Relaxed structures: Ga2Al2PAs3

In Ga2Al2PAs3, every P atom was replaced by N or Sb. Each began in the structure of Ga2Al2PAs3, and the atoms and the lattice relaxed within its symmetry.

Ga2Al2NAs3 (Amm2), relaxed in PBEsol:
{"group": "Amm2", "cell": {"a": 3.743, "b": 7.644, "c": 10.771}, "sites": [["Al", "2b", 0.5, 0, 0.5348], ["Al", "2b", 0.5, 0, 0.9929], ["As", "2a", 0, 0, 0.1264], ["As", "4e", 0.5, 0.2412, 0.3749], ["Ga", "4d", 0, 0.2202, 0.7356], ["N", "2a", 0, 0, 0.6248]]}
